Relaxed structures from a DFT study of Ni on Ca's site in CaF2 (Fm-3m)

They can include metastable forms and reference structures, such as a clean host or a free molecule. Learned potentials proposed many of the starting structures, and made any amorphous part.

A periodic cell (Ca19F40Ni, atomic moments summing to 2 μB), relaxed in r2SCAN:
60
Lattice="-2.7192 5.4383 8.1575 8.1575 5.4383 2.7192 -8.1575 5.4383 -2.7192" pbc="T T T"
F -6.88 6.716 -1.607
F -4.131 4.065 -1.349
F -4.122 6.793 -1.35
Ca -2.674 2.659 0.006
Ca -5.48 5.429 -0.047
Ca 0 5.44 0.002
Ca -2.743 8.137 0.034
Ni 0 10.875 0.004
F -4.065 4.062 1.347
F -1.364 6.693 1.336
F -6.794 6.791 1.292
F 1.127 9.597 1.275
F -1.353 3.976 1.365
F 1.374 4.057 1.365
F -4.106 6.772 1.379
F 1.385 6.821 1.353
F -4.154 9.516 1.356
F -1.541 9.321 1.539
Ca 0.003 2.665 2.679
Ca -2.733 5.414 2.721
Ca 2.723 5.436 2.714
Ca -0.022 8.144 2.724
Ca -5.46 8.157 2.723
Ca -2.722 10.847 2.742
F 6.887 6.536 3.997
F -1.384 6.785 4.01
F 1.375 9.512 4.046
F -1.358 4.064 4.096
F 1.33 4.062 4.056
F -4.094 6.805 4.116
F 1.384 6.799 4.077
F 4.118 6.791 4.085
F -6.838 9.525 4.074
F -4.102 9.518 4.081
F -1.335 9.53 4.147
F -4.046 12.254 4.103
F -1.358 12.252 4.066
F -9.607 9.787 4.167
Ca 0.005 5.47 5.417
Ca -2.697 8.173 5.434
Ca 2.742 8.159 5.438
Ca -5.44 10.881 5.444
Ca 0.015 10.902 5.438
Ca -2.723 13.652 5.479
F -1.167 7.006 6.61
F 1.439 6.799 6.804
F -4.101 9.493 6.806
F 1.388 9.544 6.781
F -1.355 9.628 6.823
F -4.093 12.256 6.794
F -1.366 12.345 6.795
F 1.347 12.254 6.81
F -3.836 6.714 6.89
F 4.077 9.526 6.863
Ca 0.027 8.181 8.125
Ca 2.764 10.885 8.205
Ca -0.042 13.658 8.154
F 1.402 9.525 9.51
F 1.417 12.253 9.507
F 4.158 9.595 9.755

A periodic cell (Ca19F40Ni, charge +2), relaxed in r2SCAN:
60
Lattice="-2.7192 5.4383 8.1575 8.1575 5.4383 2.7192 -8.1575 5.4383 -2.7192" pbc="T T T"
Ni -8.154 5.44 -2.716
F -4.227 4.061 -1.32
F -4.24 6.805 -1.318
Ca -2.763 2.759 0.017
Ca 0.001 5.439 0.001
Ca -5.411 5.435 0.073
Ca -2.805 8.058 0.109
F 1.144 1.176 0.773
F -6.796 6.824 1.23
F 0.772 9.718 1.158
F -1.378 6.574 1.328
F 1.407 6.867 1.337
F -4.213 9.503 1.324
F -1.366 3.873 1.411
F 1.419 4.008 1.372
F -4.066 4.073 1.398
F -4.126 6.744 1.472
F -1.727 9.098 1.704
Ca 2.761 5.439 2.7
Ca -5.461 8.187 2.738
Ca 0.024 2.807 2.797
Ca -2.727 5.406 2.788
Ca -0.084 8.077 2.753
Ca -2.785 10.744 2.751
F 6.985 6.17 3.873
F 1.369 9.497 3.934
F -1.376 12.251 3.922
F -1.394 6.755 4.003
F 1.434 6.813 4.039
F 1.341 4.124 4.088
F 4.209 6.788 4.067
F -6.925 9.529 4.09
F -4.151 9.503 4.119
F -4.059 12.192 4.07
F -1.343 4.065 4.236
F -4.087 6.819 4.226
F -1.324 9.561 4.157
F -9.695 10.148 4.292
Ca 0.067 5.571 5.408
Ca 2.743 8.13 5.42
Ca -2.634 8.238 5.406
Ca 0.009 10.911 5.37
Ca -2.742 13.508 5.36
Ca -5.479 10.877 5.459
F -0.991 7.218 6.455
F 1.408 9.572 6.686
F -1.353 12.444 6.747
F 1.495 6.814 6.834
F -4.125 9.45 6.821
F -1.34 9.742 6.83
F 1.347 12.243 6.76
F -4.137 12.309 6.786
F 4.077 9.492 6.928
F -3.485 6.601 7.007
F -3.855 15.142 7.39
Ca 0.088 8.258 8.051
Ca 2.692 10.882 8.083
Ca 0.044 13.56 8.14
F 1.524 9.512 9.476
F 1.509 12.256 9.477

A periodic cell (Ca19F40Ni, charge +2, atomic moments summing to 1.9 μB), relaxed in r2SCAN:
60
Lattice="-2.7192 5.4383 8.1575 8.1575 5.4383 2.7192 -8.1575 5.4383 -2.7192" pbc="T T T"
F -4.145 4.056 -1.329
F -4.257 6.807 -1.324
Ca -2.701 2.7 -0.02
Ca -5.428 5.362 0.039
Ca 0.002 5.439 0.004
Ca -2.824 8.041 0.111
F 1.172 1.209 0.613
F -6.805 6.793 1.191
F -4.172 9.494 1.339
F 1.046 9.64 1.262
F -1.35 3.896 1.386
F -4.049 4.041 1.39
F 1.431 3.987 1.361
F -1.366 6.615 1.374
F -4.134 6.718 1.432
F 1.395 6.8 1.351
F -1.653 9.149 1.72
Ca 2.774 5.427 2.7
Ca -5.472 8.163 2.716
Ca 0.012 2.775 2.761
Ca -2.739 5.391 2.768
Ca 0.027 8.093 2.751
Ca -2.794 10.808 2.753
F 7.014 6.228 3.912
F -1.361 6.784 4.042
F 1.369 9.49 4.039
F -1.38 12.252 3.967
F 1.349 4.089 4.066
F -4.084 6.828 4.121
F 1.449 6.791 4.065
F 4.205 6.787 4.07
F -6.92 9.525 4.092
F -4.171 9.527 4.093
F -1.355 9.537 4.133
F -4.065 12.223 4.093
F -1.338 4.065 4.191
F -9.729 10.087 4.237
Ca 0.088 5.496 5.404
Ca 2.756 8.149 5.442
Ca -2.753 8.242 5.408
Ca 0.017 10.922 5.394
Ca -2.731 13.54 5.398
Ca -5.492 10.892 5.462
F -1.068 7.164 6.431
F 1.42 9.598 6.727
F 1.451 6.822 6.82
F -4.116 9.521 6.812
F -1.35 9.699 6.8
F -4.147 12.328 6.804
F 1.332 12.274 6.769
F -1.368 12.419 6.774
F -3.762 6.683 6.89
F 4.087 9.521 6.966
F -3.889 15.11 7.515
Ca 0.113 8.284 8.054
Ca 2.714 10.955 8.122
Ni -2.72 5.438 8.151
Ca -0.017 13.614 8.181
F 1.54 9.513 9.484
F 1.427 12.26 9.489

A periodic cell (Ca19F40Ni, charge +4), relaxed in r2SCAN:
60
Lattice="-2.7192 5.4383 8.1575 8.1575 5.4383 2.7192 -8.1575 5.4383 -2.7192" pbc="T T T"
F -7.63 5.977 -1.405
F -4.338 4.059 -1.295
F -4.287 6.852 -1.27
Ni -0.477 10.607 0.008
Ca -2.837 2.79 0.064
Ca 0.005 5.408 0.054
Ca -2.782 8.017 0.11
Ca -5.376 5.441 0.166
F -0.667 9.227 1.105
F -6.787 6.806 1.273
F 1.435 3.981 1.376
F 1.437 6.84 1.401
F -3.927 9.459 1.429
F -1.352 3.896 1.458
F -4.063 4.093 1.467
F -4.053 6.731 1.492
F -1.348 6.708 1.527
Ca 2.872 5.42 2.74
Ca 0.053 2.789 2.829
Ca -5.403 8.118 2.756
Ca -2.704 5.361 2.86
Ca 0.041 7.974 2.886
Ca -2.895 10.885 2.865
F 6.28 5.945 3.501
F -1.424 9.479 3.945
F 1.353 9.475 3.935
F -1.397 12.251 3.926
F 1.522 4.037 4.059
F 1.474 6.731 4.106
F -6.899 9.45 4.138
F -4.026 6.847 4.204
F 4.113 6.839 4.157
F -4.226 9.569 4.152
F -4.145 12.238 4.192
F -1.262 4.046 4.316
F -1.303 6.775 4.272
Ca -0.017 10.887 5.33
Ca 0.288 5.337 5.387
Ca -2.807 8.352 5.405
Ca 2.74 8.164 5.479
Ca -5.577 10.904 5.527
Ca -2.746 13.51 5.459
F -1.143 6.903 6.25
F 1.426 9.622 6.685
F 1.361 12.213 6.737
F 1.354 6.835 6.837
F -1.351 9.534 6.773
F -1.358 12.28 6.767
F -4.19 9.467 6.863
F -4.138 12.249 6.894
F -3.456 6.517 6.963
F 4.114 9.494 6.952
F -1.78 15.198 7.38
F -1.197 6.717 7.775
Ca 0.246 8.427 8.136
Ca 2.735 10.929 8.077
Ca 0.077 13.442 8.143
F 1.525 9.555 9.537
F 1.536 12.254 9.502
F 3.989 9.655 9.731

A periodic cell (Ca19F40Ni, charge +4, atomic moments summing to 1.9 μB), relaxed in r2SCAN:
60
Lattice="-2.7192 5.4383 8.1575 8.1575 5.4383 2.7192 -8.1575 5.4383 -2.7192" pbc="T T T"
F -4.315 4.053 -1.314
F -4.261 6.84 -1.298
F -7.455 5.91 -1.209
Ca -2.807 2.779 0.025
Ca 0.012 5.408 0.057
Ca -2.735 8.06 0.088
Ni -0.338 10.74 0.093
Ca -5.356 5.447 0.154
F -6.774 6.797 1.3
F -1.026 9.4 1.258
F 1.42 3.964 1.372
F -4.06 4.069 1.445
F 1.421 6.857 1.373
F -3.946 9.479 1.39
F -1.347 3.907 1.453
F -4.016 6.739 1.465
F -1.324 6.703 1.544
Ca 2.856 5.404 2.702
Ca -5.386 8.109 2.733
Ca 0.036 2.749 2.825
Ca -2.708 5.333 2.823
Ca 0.046 8.044 2.816
Ca -2.825 10.851 2.819
F 6.536 6.297 3.667
F 1.366 9.482 3.942
F 1.523 4.021 4.031
F -1.407 9.455 4.007
F -1.388 12.227 3.96
F 1.472 6.751 4.066
F 4.137 6.808 4.124
F -6.882 9.44 4.124
F -4.229 9.576 4.111
F -3.993 6.831 4.169
F -1.291 6.751 4.244
F -4.145 12.214 4.156
F -1.265 4.043 4.338
Ca 0.322 5.323 5.361
Ca -2.871 8.388 5.418
Ca -0.003 10.865 5.362
Ca -2.754 13.488 5.448
Ca 2.745 8.152 5.47
Ca -5.566 10.907 5.511
F -1.342 6.761 6.102
F 1.42 9.577 6.701
F 1.404 12.186 6.738
F 1.29 6.813 6.815
F -1.369 9.497 6.783
F -1.345 12.268 6.765
F -3.763 6.608 6.875
F -4.197 9.525 6.865
F 4.121 9.473 6.923
F -4.118 12.25 6.885
F -1.452 6.711 7.723
F -1.709 15.117 7.657
Ca 0.194 8.367 8.127
Ca 2.767 10.893 8.108
Ca 0.107 13.426 8.13
F 1.534 9.524 9.518
F 1.509 12.226 9.504
F 4.141 9.679 9.738

A periodic cell (Ca19F40Ni, charge -2), relaxed in r2SCAN:
60
Lattice="-2.7192 5.4383 8.1575 8.1575 5.4383 2.7192 -8.1575 5.4383 -2.7192" pbc="T T T"
F -4.081 4.042 -1.356
F -6.049 7.621 -0.525
Ca -5.444 5.522 -0.057
Ca -2.722 2.663 -0.007
Ca -2.714 8.21 -0.033
F -4.124 4.079 1.317
F -1.415 4.093 1.299
F 4.031 4.106 1.348
F 1.236 4.257 1.321
F -4.06 6.803 1.338
F -1.381 6.77 1.341
F -4.161 9.541 1.347
F 3.985 6.778 1.377
F 1.31 6.909 1.364
F 1.287 9.601 1.366
F -6.88 6.68 1.53
F -1.513 9.402 1.47
Ca -0.01 2.696 2.706
Ca -2.748 5.43 2.668
Ca 2.643 5.412 2.698
Ca -5.471 8.119 2.66
Ca -0.071 8.194 2.7
Ca -2.711 10.869 2.674
F -9.342 9.212 3.788
F -1.409 4.089 3.962
F -4.1 6.764 4.01
F -4.064 9.477 4.044
F -4.114 12.211 4.03
F 1.284 4.076 4.107
F -1.395 6.793 4.088
F 1.289 6.782 4.059
F 3.995 6.789 4.062
F -6.724 9.499 4.055
F -1.39 9.506 4.144
F 1.331 9.484 4.054
F -1.391 12.208 4.126
F 6.684 6.897 4.192
Ca 2.676 8.155 5.401
Ca -5.444 10.845 5.398
Ca -2.766 13.586 5.398
Ca -0.041 5.402 5.462
Ca -2.777 8.108 5.456
Ca -0.042 10.82 5.499
Ni -9.697 10.974 5.53
F 1.339 6.804 6.747
F -4.24 6.902 6.667
F 4.046 9.502 6.717
F -6.603 12.204 6.748
F -1.434 6.748 6.82
F -1.386 9.411 6.828
F -4.096 9.542 6.764
F 1.341 9.485 6.81
F -1.361 12.118 6.837
F -4.037 12.211 6.754
F 1.354 12.229 6.859
Ca -2.772 10.889 8.129
Ca -0.022 13.623 8.139
Ca -0.019 8.084 8.249
Ca 2.721 10.86 8.184
F 3.994 9.417 9.385

A periodic cell (Ca19F40Ni, charge -2, atomic moments summing to 1.6 μB), relaxed in r2SCAN:
60
Lattice="-2.7192 5.4383 8.1575 8.1575 5.4383 2.7192 -8.1575 5.4383 -2.7192" pbc="T T T"
F -6.675 6.906 -1.228
Ca -2.732 2.674 -0.009
Ca -5.45 5.437 -0.026
Ca -0.002 5.439 0.009
Ca -2.73 8.204 -0.009
F -4.086 4.082 1.341
F -1.373 4.098 1.329
F -4.089 6.798 1.338
F -1.373 6.777 1.326
F 1.34 4.117 1.371
F -6.795 6.788 1.425
F 1.339 6.763 1.369
F -4.161 9.459 1.425
F -1.362 9.378 1.499
F 1.478 9.414 1.487
Ca 0.051 2.729 2.724
Ca -2.727 5.442 2.683
Ca 2.806 5.44 2.718
Ni 6.701 5.439 2.718
Ca 0.051 8.147 2.725
Ca -2.715 10.876 2.669
Ca -5.447 8.136 2.754
F -9.386 9.413 3.925
F -1.362 4.092 4.005
F -4.077 6.785 4.041
F -1.36 6.787 4.007
F 1.362 4.084 4.095
F 1.366 6.793 4.092
F 4.002 6.858 4.147
F -6.735 9.53 4.09
F -4.039 9.515 4.08
F -1.324 9.53 4.112
F 1.365 9.528 4.141
F -4.041 12.238 4.081
F -1.326 12.226 4.113
F 6.799 6.933 4.216
Ca -0.006 5.443 5.443
Ca -2.664 8.157 5.418
Ca -5.391 10.875 5.445
Ca -2.668 13.597 5.422
Ca 2.708 8.178 5.47
Ca 0.003 10.874 5.471
F -4.084 6.934 6.651
F -1.237 6.898 6.652
F 1.421 6.785 6.81
F -6.738 9.537 6.787
F -4.044 9.534 6.792
F -1.358 9.542 6.823
F 1.352 9.515 6.822
F 4.079 9.53 6.76
F -6.738 12.215 6.785
F -4.046 12.221 6.792
F -1.356 12.209 6.821
F 1.35 12.239 6.825
Ca -0.046 8.097 8.15
Ca 2.694 10.876 8.22
Ca -0.046 13.659 8.152
F 4.077 9.387 9.372
F 1.262 9.446 9.465
F 1.26 12.308 9.465

A periodic cell (Ca19F40Ni, charge -4), relaxed in r2SCAN:
60
Lattice="-2.7192 5.4383 8.1575 8.1575 5.4383 2.7192 -8.1575 5.4383 -2.7192" pbc="T T T"
Ni -7.409 6.159 -1.941
Ca -5.549 5.564 -0.133
F -5.569 8.003 -0.1
Ca -2.826 8.189 -0.054
Ca -2.759 2.689 -0.046
F -1.466 4.175 1.206
F -1.389 6.808 1.249
F -4.166 4.022 1.299
F 1.198 4.176 1.317
F 1.289 6.714 1.319
F -4.003 6.716 1.371
F 3.977 6.794 1.363
F -1.514 9.401 1.409
F -4.1 9.569 1.386
F -6.867 6.675 1.557
F 1.605 9.182 1.605
Ca 0.122 2.542 2.621
Ca -2.738 5.358 2.634
Ca -5.451 8.109 2.562
Ca 2.619 5.328 2.683
Ca -0.053 8.176 2.658
Ca -2.675 10.858 2.692
F -1.445 6.73 3.921
F -9.433 9.382 3.927
F -1.401 4.02 3.968
F 3.892 6.729 4.023
F -4.119 6.753 3.997
F 1.246 6.771 4.016
F -6.742 9.422 4.038
F -4.071 9.462 4.014
F -4.054 12.223 4.015
F 1.266 4.109 4.143
F -1.409 9.451 4.12
F 1.274 9.463 4.162
F -1.373 12.141 4.196
F 6.375 7.121 4.377
Ca -0.059 5.402 5.434
Ca -2.76 8.083 5.441
Ca 2.658 8.115 5.38
Ca -5.417 10.829 5.352
Ca -2.715 13.595 5.413
Ca -0.035 10.786 5.502
F -1.116 7.033 6.439
F 1.453 6.677 6.695
F -4.249 6.859 6.652
F -6.713 9.522 6.731
F -4.077 9.507 6.703
F 4.052 9.492 6.705
F -6.61 12.198 6.665
F -4.028 12.17 6.698
F 1.346 9.427 6.822
F -1.413 9.549 6.818
F -1.357 12.211 6.823
F 1.345 12.181 6.85
Ca 2.716 10.838 8.145
Ca -2.776 10.875 8.103
Ca -0.021 13.615 8.144
Ca -0.161 8.023 8.312
F 3.937 9.346 9.349
F 1.327 9.619 9.455

A periodic cell (Ca19F40Ni, charge -3, atomic moments summing to 1 μB), relaxed in r2SCAN:
60
Lattice="-2.7192 5.4383 8.1575 8.1575 5.4383 2.7192 -8.1575 5.4383 -2.7192" pbc="T T T"
Ni -7.426 5.77 -1.956
F -5.641 7.94 -0.174
Ca -2.785 8.196 -0.054
Ca -2.766 2.688 -0.04
Ca -5.465 5.573 -0.042
F -1.438 4.146 1.238
F -4.151 4.049 1.306
F 1.198 4.15 1.286
F -1.379 6.798 1.271
F 1.312 6.769 1.34
F -3.998 6.745 1.381
F 3.981 6.782 1.359
F -1.494 9.423 1.41
F 1.401 9.374 1.399
F -4.112 9.555 1.365
F -6.864 6.671 1.545
Ca -5.455 8.118 2.598
Ca 0.104 2.568 2.661
Ca 2.629 5.327 2.678
Ca -2.723 5.372 2.651
Ca -0.057 8.168 2.665
Ca -2.694 10.87 2.679
F -1.422 6.743 3.946
F -9.436 9.399 3.943
F -1.384 4.019 3.972
F 3.916 6.746 4.027
F -4.111 6.759 4.006
F 1.266 6.773 4.032
F -6.75 9.451 4.049
F -4.072 9.472 4.017
F -4.068 12.222 4.023
F 1.265 4.098 4.132
F -1.392 9.465 4.112
F 1.319 9.472 4.082
F -1.366 12.164 4.164
F 6.458 7.064 4.303
Ca -0.061 5.416 5.438
Ca -2.759 8.095 5.43
Ca 2.667 8.121 5.393
Ca -5.421 10.83 5.366
Ca -2.718 13.605 5.42
Ca -0.038 10.788 5.49
F -1.173 7.001 6.501
F 1.416 6.721 6.744
F -4.225 6.877 6.678
F -4.101 9.516 6.724
F 4.055 9.494 6.71
F -6.623 12.17 6.697
F -4.04 12.19 6.714
F 1.335 9.439 6.802
F -6.795 9.513 6.76
F -1.417 9.531 6.818
F -1.359 12.2 6.814
F 1.349 12.196 6.844
Ca -2.777 10.885 8.105
Ca -0.027 13.602 8.132
Ca 2.73 10.852 8.157
Ca -0.1 8.028 8.286
F 3.962 9.381 9.369
F 1.326 9.585 9.44

A periodic cell (Ca19F40Ni, charge -1, atomic moments summing to 1.1 μB), relaxed in r2SCAN:
60
Lattice="-2.7192 5.4383 8.1575 8.1575 5.4383 2.7192 -8.1575 5.4383 -2.7192" pbc="T T T"
F -6.789 6.838 -1.316
Ca -2.695 2.675 0
Ca -5.417 5.442 0.009
Ca -0.01 5.439 0.001
Ca -2.696 8.203 -0.001
F -4.083 4.075 1.337
F -4.083 6.807 1.338
F -1.364 6.773 1.349
F -1.365 4.103 1.35
F 1.33 4.077 1.369
F 4.022 4.095 1.37
F -6.803 6.791 1.365
F 1.33 6.806 1.37
F 4.022 6.782 1.368
F -4.147 9.53 1.354
F 1.369 9.481 1.403
F -1.486 9.418 1.482
Ca -0.051 2.698 2.713
Ca -2.725 5.44 2.697
Ca 2.678 5.439 2.722
Ca -5.444 8.156 2.707
Ca -0.052 8.181 2.716
Ca -2.715 10.875 2.704
F -4.083 6.793 4.021
F -9.511 9.476 4.043
F -1.383 4.083 4.072
F 1.318 4.072 4.08
F -1.382 6.797 4.073
F 1.319 6.803 4.08
F 4.011 6.793 4.073
F -6.798 9.513 4.065
F -4.096 9.514 4.079
F -1.365 9.527 4.141
F 1.357 9.523 4.083
F -4.095 12.238 4.076
F -1.365 12.232 4.141
F 6.672 6.895 4.202
Ca -0.008 5.439 5.42
Ca -2.756 8.151 5.449
Ca 2.712 8.162 5.427
Ni -9.732 10.877 5.441
Ca -5.449 10.878 5.443
Ca -0.006 10.875 5.456
Ca -2.759 13.604 5.451
F -4.195 6.905 6.68
F 4.076 9.521 6.739
F -1.354 6.837 6.761
F 1.359 6.806 6.784
F -6.788 9.502 6.798
F -4.075 9.549 6.8
F -1.357 9.518 6.824
F 1.361 9.518 6.804
F -6.787 12.248 6.797
F -4.075 12.207 6.801
F -1.357 12.233 6.822
F 1.361 12.239 6.802
Ca 0.011 8.177 8.166
Ca 2.745 10.877 8.182
Ca 0.01 13.576 8.164
F 3.963 9.414 9.4

A periodic cell (Ca19F40Ni, charge +1, atomic moments summing to 2.9 μB), relaxed in r2SCAN:
60
Lattice="-2.7192 5.4383 8.1575 8.1575 5.4383 2.7192 -8.1575 5.4383 -2.7192" pbc="T T T"
Ni -8.157 5.438 -2.718
F -6.926 6.67 -1.491
F -4.124 4.07 -1.348
F -4.123 6.811 -1.348
Ca -2.708 2.716 0.008
Ca -5.438 5.438 -0.004
Ca 0.001 5.439 0
Ca -2.705 8.164 0.011
F -1.22 9.652 1.225
F 1.23 9.651 1.225
F -6.793 6.804 1.311
F -4.071 4.081 1.376
F -1.353 4.055 1.38
F 1.38 4.054 1.356
F -4.07 6.797 1.376
F -1.352 6.826 1.382
F 1.38 6.825 1.356
F -4.028 9.515 1.365
Ca 0.006 2.715 2.709
Ca -2.716 5.439 2.742
Ca 2.744 5.441 2.718
Ca -5.437 8.157 2.721
Ca 0.009 8.165 2.707
Ca -2.708 10.88 2.717
F 6.936 6.67 3.947
F -1.37 9.505 4.032
F 1.362 9.514 4.031
F -1.37 12.249 4.034
F -1.347 4.068 4.125
F 1.376 4.082 4.072
F -4.079 6.803 4.129
F -1.347 6.812 4.126
F 1.373 6.797 4.073
F 4.128 6.803 4.084
F -6.846 9.514 4.075
F -4.091 9.52 4.086
F -4.094 12.235 4.087
F -9.655 9.649 4.214
Ca -0.008 5.437 5.442
Ca 2.72 8.16 5.438
Ca -5.46 10.875 5.441
Ca -0.002 10.879 5.417
Ca -2.726 8.153 5.452
Ca -2.723 13.601 5.45
F 1.312 6.802 6.794
F -4.098 9.489 6.803
F -1.365 9.492 6.777
F 1.353 9.519 6.783
F 4.077 9.513 6.847
F 1.353 12.235 6.782
F -4.098 12.261 6.803
F -1.364 12.264 6.78
F -3.944 6.662 6.936
F -1.496 6.666 6.931
Ca -0.014 8.153 8.148
Ca 2.721 10.879 8.163
Ca -0.008 13.601 8.151
F 1.404 9.505 9.507
F 1.408 12.247 9.508
F 4.206 9.643 9.647

A periodic cell (Ca19F40Ni, charge +3, atomic moments summing to 2.9 μB), relaxed in r2SCAN:
60
Lattice="-2.7192 5.4383 8.1575 8.1575 5.4383 2.7192 -8.1575 5.4383 -2.7192" pbc="T T T"
F -4.28 4.052 -1.316
F -4.221 6.838 -1.313
F -7.19 5.955 -1.205
Ca 0.003 5.399 0.046
Ca -2.76 2.724 0.053
Ca -2.731 8.089 0.058
Ni -0.368 10.752 0.062
Ca -5.318 5.451 0.16
F -6.772 6.789 1.325
F -1.121 9.528 1.292
F 1.4 3.933 1.351
F -4.037 4.062 1.444
F 1.404 6.854 1.374
F -3.968 9.492 1.374
F -1.338 3.993 1.45
F -4.008 6.766 1.46
F -1.337 6.757 1.479
Ca 2.812 5.412 2.701
Ca -5.403 8.122 2.725
Ca -0.005 2.666 2.761
Ca -2.695 5.362 2.82
Ca 0.006 8.07 2.792
Ca -2.788 10.891 2.771
F 6.784 6.595 3.932
F 1.373 9.48 3.922
F 1.475 4.009 4.008
F -1.403 9.476 4.016
F -1.391 12.223 4.04
F 1.424 6.762 4.054
F 4.098 6.789 4.098
F -6.878 9.45 4.092
F -4.194 9.576 4.087
F -4.129 12.226 4.148
F -4.028 6.822 4.163
F -1.315 6.767 4.193
F -1.29 4.027 4.305
Ca 0.263 5.332 5.334
Ca 2.752 8.133 5.447
Ca -2.851 8.336 5.397
Ca -0.003 10.861 5.375
Ca -5.542 10.886 5.49
Ca -2.761 13.521 5.496
F -1.34 6.75 6.196
F 1.414 9.551 6.699
F 1.303 6.795 6.803
F -4.182 9.487 6.845
F -1.371 9.467 6.781
F -1.352 12.225 6.784
F 1.391 12.187 6.753
F 4.116 9.48 6.892
F -4.128 12.211 6.873
F -3.831 6.601 6.961
F -1.716 14.977 7.65
F -1.425 6.579 7.841
Ca 0.174 8.328 8.117
Ca 2.759 10.877 8.12
Ca 0.081 13.457 8.127
F 1.467 9.532 9.506
F 1.488 12.226 9.504
F 4.096 9.606 9.673

A periodic cell (Ca19F40Ni, charge +2), relaxed in HSE06:
60
Lattice="-2.7192 5.4383 8.1575 8.1575 5.4383 2.7192 -8.1575 5.4383 -2.7192" pbc="T T T"
F -4.25 4.057 -1.309
F -4.248 6.803 -1.31
Ni 0.002 0.001 0.002
Ca -2.777 2.77 0.025
Ca 0.001 5.439 0
Ca -5.397 5.44 0.094
Ca -2.805 8.054 0.105
F 1.129 1.174 0.745
F 0.741 9.721 1.147
F -6.792 6.828 1.216
F -1.376 6.546 1.326
F 1.417 6.869 1.333
F -4.225 9.502 1.319
F -1.366 3.841 1.42
F 1.423 4.01 1.382
F -4.064 4.076 1.412
F -4.118 6.751 1.481
F -1.756 9.058 1.73
Ca 2.76 5.437 2.7
Ca -0.081 8.078 2.749
Ca -5.463 8.19 2.74
Ca -2.784 10.739 2.745
Ca 0.024 2.823 2.82
Ca -2.728 5.405 2.799
F 6.983 6.128 3.866
F 1.37 9.499 3.922
F -1.369 12.247 3.916
F -1.386 6.757 3.989
F 1.438 6.81 4.049
F 1.337 4.13 4.097
F 4.208 6.786 4.059
F -6.925 9.53 4.099
F -4.155 9.507 4.109
F -4.054 12.187 4.061
F -1.348 4.07 4.243
F -4.087 6.818 4.238
F -1.331 9.559 4.17
F -9.697 10.189 4.296
Ca -2.742 13.493 5.338
Ca 0.067 5.577 5.414
Ca 2.746 8.127 5.418
Ca -2.636 8.239 5.411
Ca 0.009 10.912 5.359
Ca -5.477 10.88 5.458
F -0.962 7.258 6.428
F 1.4 9.566 6.677
F 1.346 12.241 6.747
F -1.351 12.476 6.739
F 1.508 6.815 6.839
F -4.135 9.448 6.825
F -1.341 9.77 6.833
F -4.141 12.307 6.777
F 4.074 9.489 6.943
F -3.456 6.597 7.014
F -3.843 15.143 7.416
Ca 0.088 8.263 8.054
Ca 2.679 10.877 8.064
Ca 0.059 13.547 8.134
F 1.531 9.514 9.469
F 1.532 12.26 9.467

A periodic cell (Ca19F40Ni, charge +1, net moment 3 μB), relaxed in HSE06:
60
Lattice="-2.7192 5.4383 8.1575 8.1575 5.4383 2.7192 -8.1575 5.4383 -2.7192" pbc="T T T"
F -6.937 6.66 -1.504
F -4.129 4.067 -1.346
F -4.129 6.811 -1.347
Ni 0.001 0.001 0.001
Ca -2.709 2.714 0.012
Ca -5.439 5.439 -0.005
Ca 0.001 5.439 0
Ca -2.708 8.164 0.01
F -1.21 9.662 1.215
F 1.221 9.659 1.214
F -6.79 6.804 1.304
F -4.069 4.082 1.378
F -1.353 4.052 1.386
F 1.385 4.052 1.355
F -4.07 6.797 1.379
F -1.352 6.829 1.385
F 1.386 6.828 1.354
F -4.021 9.512 1.366
Ca 0.011 2.713 2.711
Ca -2.721 5.439 2.75
Ca 2.751 5.44 2.721
Ca -5.438 8.157 2.722
Ca 0.013 8.165 2.71
Ca -2.712 10.878 2.719
F 6.945 6.66 3.94
F -1.371 9.506 4.027
F 1.366 9.513 4.024
F -1.371 12.248 4.029
F -1.346 4.069 4.131
F 1.381 4.082 4.071
F -4.083 6.803 4.137
F -1.346 6.81 4.131
F 1.38 6.796 4.071
F 4.136 6.803 4.086
F -6.854 9.513 4.073
F -4.097 9.52 4.088
F -4.098 12.235 4.088
F -9.666 9.66 4.222
Ca -0.005 5.439 5.441
Ca -2.729 8.152 5.449
Ca 2.72 8.159 5.437
Ca -5.468 10.875 5.438
Ca 0.004 10.879 5.409
Ca -2.729 13.603 5.448
F 1.305 6.804 6.793
F -4.102 9.487 6.805
F -1.364 9.49 6.773
F 1.352 9.519 6.78
F 1.352 12.234 6.78
F -4.103 12.263 6.804
F -1.365 12.266 6.774
F -3.935 6.653 6.948
F -1.504 6.659 6.94
F 4.073 9.513 6.854
Ca -0.01 8.152 8.148
Ca -0.008 13.603 8.148
Ca 2.721 10.877 8.164
F 1.41 9.506 9.506
F 1.413 12.249 9.505
F 4.216 9.653 9.66
